Crystal record: HfZr5N6 (Pmmm)

The starting structure is that of ZrN (Fm-3m), with 1/6 of the Zr replaced by Hf in one ordered arrangement.

Structure relaxed by PBEsol in the program VASP. Relaxed separately: the machine-learned potential PET-OMat-S.

Computing times, on virtual CPUs of a shared server
Method | k-points | One run
PBEsol (VASP) | 11×8×4 | 4.6 min on 2 CPUs
PET-OMat-S | n/a | under 1 s on 1 CPU
One run is the wall time to compute the 12-atom cell from scratch, at fixed geometry with those k-points, plus any analysis of its bands, orbitals and charges, which differs between methods.

The density of states is a broadened average over interpolated bands, and can be 20% or more from the value at the Fermi level itself. The k-mesh alone can make changes of about 3% in the density of states, so its trend here is hardly resolved.

Property | Method and value
Formation energy (eV/atom) | PBEsol gives −1.972, PET-OMat-S gives −1.817
Volume per atom (Å³) | PBEsol gives 11.73, PET-OMat-S gives 12.05
Bulk modulus (GPa) | PET-OMat-S gives 239
Density of states within 0.4 eV of E_F (states/eV per atom) | PBEsol gives 0.31

It has no band gap in PBEsol, and the states at the Fermi level are mainly Zr d and N p.

At 0 K, PET-OMat-S finds no imaginary vibration in a supercell of 48 atoms.

data_HfZr5N6
_symmetry_space_group_name_H-M 'Pmmm'
_symmetry_Int_Tables_number 47
_cell_length_a 3.211
_cell_length_b 4.544
_cell_length_c 9.646
_cell_angle_alpha 90
_cell_angle_beta 90
_cell_angle_gamma 90
loop_
_atom_site_label
_atom_site_fract_x
_atom_site_fract_y
_atom_site_fract_z
N1 0 0 0.3339
N2 0.5 0.5 0.1614
N3 0 0 0
N4 0.5 0.5 0.5
Zr1 0.5 0 0.1676
Zr2 0 0.5 0.3325
Zr3 0.5 0 0.5
Hf1 0 0.5 0